Relaxed structures: Ba5Ag2Sn

One point defect at a time was put into Ba5Ag2Sn: Ag vacancy (site 1 of 2); Ag interstitial. The perfect cell has 32 atoms. Its lattice was held, and the atoms relaxed.

A neutral Ag vacancy (site 1 of 2) in Ba5Ag2Sn (Fmmm), 32-atom cell, relaxed in r2SCAN:
{"group": "Amm2", "cell": {"a": 12.815, "b": 16.049, "c": 12.815}, "sites": [["Ag", "2a", 0, 0, 0.1368], ["Ag", "2a", 0, 0, 0.3611], ["Ag", "2b", 0.5, 0, 0.6296], ["Ag", "4c", 0.1139, 0, 0.7488], ["Ag", "4c", 0.3873, 0, 0.2509], ["Ba", "4c", 0.2478, 0, 0.4992], ["Ba", "4c", 0.2488, 0, 0.0016], ["Ba", "4d", 0, 0.1436, 0.9212], ["Ba", "4d", 0, 0.1459, 0.5749], ["Ba", "4e", 0.5, 0.1448, 0.4265], ["Ba", "4e", 0.5, 0.1469, 0.0821], ["Ba", "8f", 0.1749, 0.1448, 0.2508], ["Ba", "8f", 0.3277, 0.1429, 0.7487], ["Sn", "8f", 0.2505, 0.2474, 0.9998]]}

A neutral Ag vacancy (site 1 of 2) in Ba5Ag2Sn (Fmmm), 32-atom cell, relaxed in PBEsol:
{"group": "Amm2", "cell": {"a": 12.56, "b": 15.579, "c": 12.569}, "sites": [["Ag", "2a", 0, 0, 0.1348], ["Ag", "2a", 0, 0, 0.364], ["Ag", "2b", 0.5, 0, 0.6281], ["Ag", "4c", 0.1165, 0, 0.7499], ["Ag", "4c", 0.3847, 0, 0.25], ["Ba", "4c", 0.2474, 0, 0.0012], ["Ba", "4c", 0.2486, 0, 0.4999], ["Ba", "4d", 0, 0.1442, 0.9195], ["Ba", "4d", 0, 0.1451, 0.5785], ["Ba", "4e", 0.5, 0.1446, 0.4228], ["Ba", "4e", 0.5, 0.1463, 0.0828], ["Ba", "8f", 0.1723, 0.1444, 0.2509], ["Ba", "8f", 0.3299, 0.1432, 0.7489], ["Sn", "8f", 0.2506, 0.248, 0.9999]]}

A neutral Ag interstitial in Ba5Ag2Sn (Fmmm), 32-atom cell, relaxed in r2SCAN:
33
Lattice="-4.5307 -4.5307 -8.0245 -4.5307 -4.5307 8.0245 -9.0615 9.0615 0" pbc="T T T"
Ba -12.026 1.523 -5.789
Ba -6.206 -1.75 -5.568
Sn -13.463 4.429 -4.154
Sn -9.107 0.111 -4.08
Ag -7.228 -4.583 -3.8
Ba -15.345 1.526 -2.481
Ba -2.977 -1.643 -2.388
Ba -12.068 -1.445 -2.307
Ba -6.122 1.648 -2.303
Ba -10.641 2.887 -2.326
Ba -7.865 -2.381 -1.868
Ba -4.834 -4.664 -0.482
Ag -14.656 -1.006 -0.055
Ag -3.471 1.029 -0.099
Ag -10.075 5.441 -0.123
Ba -13.515 -4.526 -0.034
Ag -5.568 -0.939 -0.021
Ba -0.074 -0.012 0.012
Ag -12.631 1.059 -0.011
Ag -7.994 3.486 0.03
Ag -8.137 -5.551 0.074
Ag -10.177 -3.485 0.209
Ba -9.079 0.249 0.493
Ba -3.119 -2.015 1.919
Ba -15.169 1.551 2.247
Ba -12.059 -1.56 2.332
Ba -10.819 3.043 2.32
Ba -7.529 -3.015 2.435
Ba -5.819 1.476 2.451
Sn -4.651 -4.61 4.031
Sn -8.976 0.068 4.095
Ba -5.861 -1.404 5.655
Ba -12.006 1.552 5.7

A neutral Ag interstitial in Ba5Ag2Sn (Fmmm), 32-atom cell, relaxed in PBEsol:
33
Lattice="-4.4438 -4.4438 -7.7896 -4.4438 -4.4438 7.7896 -8.8812 8.8812 0" pbc="T T T"
Ba -11.816 1.471 -5.629
Ba -6.052 -1.743 -5.429
Sn -13.195 4.318 -4.051
Sn -8.916 0.123 -3.984
Ag -7.061 -4.563 -3.486
Ba -14.971 1.415 -2.374
Ba -2.973 -1.578 -2.33
Ba -10.414 2.841 -2.265
Ba -11.835 -1.436 -2.232
Ba -5.981 1.589 -2.246
Ba -7.784 -2.295 -1.792
Ba -4.734 -4.528 -0.436
Ag -9.897 5.364 -0.155
Ag -3.385 1.016 -0.1
Ag -7.944 -5.451 -0.008
Ba -13.268 -4.446 0.013
Ag -14.383 -1.028 -0.046
Ag -5.476 -0.937 0.007
Ag -12.363 1.062 -0.009
Ag -7.816 3.402 0.028
Ag -10.025 -3.424 0.219
Ba -8.914 0.269 0.464
Ba -3.012 -1.913 1.897
Ba -14.881 1.504 2.176
Ba -10.576 3.03 2.239
Ba -7.413 -2.97 2.34
Ba -11.843 -1.475 2.259
Ba -5.706 1.428 2.382
Sn -4.565 -4.522 3.89
Sn -8.818 0.07 3.968
Ba -5.772 -1.377 5.481
Ba -11.779 1.466 5.511
Ba -4.495 -4.475 7.716
